Crystal record: TiVSnS6 (Cm)

The starting structure is that of SnS2 (P-3m1), with 1/3 of the Sn replaced by V and 1/3 of the Sn replaced by Ti in one ordered arrangement.

PBE+D3(BJ): plane-wave DFT, gave the structure

Computing times, on virtual CPUs of a shared Intel Xeon (Granite Rapids) server
Method | k-points | One run
PBE+D3(BJ) | 10×6×10 | 97 s on 12 CPUs
One run is the wall time to compute the 9-atom cell from scratch, at fixed geometry with those k-points, plus any analysis of its bands, orbitals and charges, which differs between methods.

The density of states is a broadened average over interpolated bands, and can be 20% or more from the value at the Fermi level itself. The formation energy's elemental references include the S8 molecule. The spins were started parallel, and another order may lie lower. The k-mesh alone can make changes of about 3% in the density of states, so its trend here is hardly resolved.

Property | PBE+D3(BJ)
Formation energy (eV/atom) | −0.914
Spin moment per atom (μB) | 0.08
Volume per atom (Å³) | 18.96
Density of states at E_F (states/eV per atom) | 0.40

It has no band gap in PBE+D3(BJ), and the states at the Fermi level are mainly V d and S p.

The crystal is monoclinic (Cm). Its primitive cell in POSCAR format:
TiVSnS6
1.0
0 3.4134 0
-0.0203 0 5.5053
9.0793 -1.7067 -0.0307
S Ti V Sn
6 1 1 1
Direct
0.4428 0.2609 0.8856
0.885 0.7407 0.77
0.7882 0.2484 0.5764
0.2332 0.7451 0.4664
0.1013 0.2659 0.2026
0.5466 0.7405 0.0933
0.9929 0.9928 0.9857
0.3436 0.0025 0.6872
0.6663 0.0032 0.3327